Relaxed structures: Mg2AgGaTe4

In Mg2AgGaTe4, one Ga atom in 4 was replaced by Al or Sn. All runs used one cell of 32 atoms, in which the atoms and the lattice relaxed.

Mg2AgGaTe4 (I-42m), relaxed in SG4 (VASP):
{"group": "I-42m", "cell": {"a": 6.363, "c": 12.432}, "sites": [["Ag", "2a", 0, 0, 0], ["Ga", "2b", 0, 0, 0.5], ["Mg", "4d", 0, 0.5, 0.25], ["Te", "8i", 0.2407, 0.2407, 0.6196]]}

Al substituting for Ga in Mg2AgGaTe4 (I-42m), 1 in 4, relaxed in r2SCAN (VASP):
{"group": "I-4m2", "cell": {"a": 9.099, "c": 24.913}, "sites": [["Ag", "4e", 0, 0, 0.2498], ["Ag", "4f", 0, 0.5, 0.5004], ["Al", "2a", 0, 0, 0], ["Ga", "2b", 0, 0, 0.5], ["Ga", "2c", 0, 0.5, 0.25], ["Ga", "2d", 0, 0.5, 0.75], ["Mg", "16j", 0.2497, 0.2502, 0.375], ["Te", "8i", 0, 0.2373, 0.0603], ["Te", "8i", 0, 0.238, 0.5605], ["Te", "8i", 0, 0.2616, 0.3104], ["Te", "8i", 0, 0.262, 0.8106]]}

Al substituting for Ga in Mg2AgGaTe4 (I-42m), 1 in 4, relaxed in PBEsol (VASP):
{"group": "I-4m2", "cell": {"a": 9.008, "c": 24.933}, "sites": [["Ag", "4e", 0, 0, 0.2497], ["Ag", "4f", 0, 0.5, 0.5005], ["Al", "2a", 0, 0, 0], ["Ga", "2b", 0, 0, 0.5], ["Ga", "2c", 0, 0.5, 0.25], ["Ga", "2d", 0, 0.5, 0.75], ["Mg", "16j", 0.2496, 0.2502, 0.375], ["Te", "8i", 0, 0.2406, 0.0597], ["Te", "8i", 0, 0.2407, 0.5599], ["Te", "8i", 0, 0.2588, 0.3096], ["Te", "8i", 0, 0.2593, 0.81]]}

Al substituting for Ga in Mg2AgGaTe4 (I-42m), 1 in 4, relaxed in SG4 (VASP):
{"group": "I-4m2", "cell": {"a": 8.999, "c": 24.866}, "sites": [["Ag", "4e", 0, 0, 0.2497], ["Ag", "4f", 0, 0.5, 0.5005], ["Al", "2a", 0, 0, 0], ["Ga", "2b", 0, 0, 0.5], ["Ga", "2c", 0, 0.5, 0.25], ["Ga", "2d", 0, 0.5, 0.75], ["Mg", "16j", 0.2497, 0.2503, 0.375], ["Te", "8i", 0, 0.2405, 0.0596], ["Te", "8i", 0, 0.2405, 0.5599], ["Te", "8i", 0, 0.2589, 0.3097], ["Te", "8i", 0, 0.2594, 0.81]]}

Sn substituting for Ga in Mg2AgGaTe4 (I-42m), 1 in 4, relaxed in r2SCAN (VASP):
{"group": "I-4m2", "cell": {"a": 9.136, "c": 25.195}, "sites": [["Ag", "4e", 0, 0, 0.2442], ["Ag", "4f", 0, 0.5, 0.5041], ["Ga", "2b", 0, 0, 0.5], ["Ga", "2c", 0, 0.5, 0.25], ["Ga", "2d", 0, 0.5, 0.75], ["Mg", "16j", 0.2438, 0.2466, 0.3728], ["Sn", "2a", 0, 0, 0], ["Te", "8i", 0, 0.2359, 0.5612], ["Te", "8i", 0, 0.2562, 0.3066], ["Te", "8i", 0, 0.2618, 0.0659], ["Te", "8i", 0, 0.2658, 0.8121]]}

Sn substituting for Ga in Mg2AgGaTe4 (I-42m), 1 in 4, relaxed in PBEsol (VASP):
{"group": "I-4m2", "cell": {"a": 9.049, "c": 25.181}, "sites": [["Ag", "4e", 0, 0, 0.2442], ["Ag", "4f", 0, 0.5, 0.5046], ["Ga", "2b", 0, 0, 0.5], ["Ga", "2c", 0, 0.5, 0.25], ["Ga", "2d", 0, 0.5, 0.75], ["Mg", "16j", 0.2436, 0.247, 0.3729], ["Sn", "2a", 0, 0, 0], ["Te", "8i", 0, 0.2383, 0.5607], ["Te", "8i", 0, 0.2536, 0.3059], ["Te", "8i", 0, 0.2633, 0.8116], ["Te", "8i", 0, 0.2647, 0.0647]]}

Sn substituting for Ga in Mg2AgGaTe4 (I-42m), 1 in 4, relaxed in SG4 (VASP):
{"group": "I-4m2", "cell": {"a": 9.037, "c": 25.133}, "sites": [["Ag", "4e", 0, 0, 0.2434], ["Ag", "4f", 0, 0.5, 0.5053], ["Ga", "2b", 0, 0, 0.5], ["Ga", "2c", 0, 0.5, 0.25], ["Ga", "2d", 0, 0.5, 0.75], ["Mg", "16j", 0.2429, 0.2473, 0.3729], ["Sn", "2a", 0, 0, 0], ["Te", "8i", 0, 0.2376, 0.5609], ["Te", "8i", 0, 0.2533, 0.3056], ["Te", "8i", 0, 0.264, 0.8119], ["Te", "8i", 0, 0.2652, 0.0646]]}
